Ca5Se2I6 (C2/m)

Ca5Se2I6 was built from Pb5S2I6 (C2/m) by replacing S by Se, then replacing Pb by Ca.

Method
Structure relaxed by r2SCAN+rVV10 in the program VASP. Also run on that structure: the hybrid HSE06 (VASP). Relaxed separately: rev-vdW-DF2 (VASP).

Computing times, on virtual CPUs of a shared Intel Xeon server
Method | k-points | One run
r2SCAN+rVV10 (VASP) | 6×6×2 | 6.2 min on 16 CPUs
rev-vdW-DF2 (VASP) | 6×6×2 | 5.2 min on 16 CPUs
HSE06 (VASP) | 4×4×1 | 12 min on 16 CPUs
One run is the wall time to compute the 13-atom cell from scratch, at fixed geometry with those k-points, plus any analysis of its bands, orbitals and charges, which differs between methods.

An atom moved by 1.9 Å as the cell relaxed, so its bonds may not be those that it was built with. A machine-learned potential finds that this structure, once disturbed, distorts and gains at least 63 meV per atom. Spin-orbit coupling is left out of the properties listed below, though the crystal holds I. The formation energy's elemental references include the I2 molecule.

Properties
Property | Method and value
Band gap (eV) | r2SCAN+rVV10 gives 3.07, HSE06 gives 3.71, rev-vdW-DF2 gives 2.61
Formation energy (eV/atom) | r2SCAN+rVV10 gives −1.980, rev-vdW-DF2 gives −1.822
Volume per atom (Å³) | r2SCAN+rVV10 gives 37.20, rev-vdW-DF2 gives 36.78
Harmonic-mean electron mass (m_e) | r2SCAN+rVV10 gives 0.642, rev-vdW-DF2 gives 0.653

In r2SCAN+rVV10 the gap is direct; the valence edge is mainly Se p; the conduction edge is mainly Ca d.

Structure
The crystal is monoclinic (C2/m). Its primitive cell in fractional coordinates:
a, b, c = 8.116, 8.116, 14.639 Å; α, β, γ = 102.04°, 102.04°, 30.91°
Se 0.2968 0.2968 0.6224
Se 0.7032 0.7032 0.3776
I 0.1961 0.1961 0.1109
I 0.8039 0.8039 0.8891
I 0.4561 0.4561 0.1331
I 0.5439 0.5439 0.8669
I 0.4229 0.4229 0.3824
I 0.5771 0.5771 0.6176
Ca 0 0 0
Ca 0.1446 0.1446 0.4694
Ca 0.8554 0.8554 0.5306
Ca 0.1982 0.1982 0.7607
Ca 0.8018 0.8018 0.2393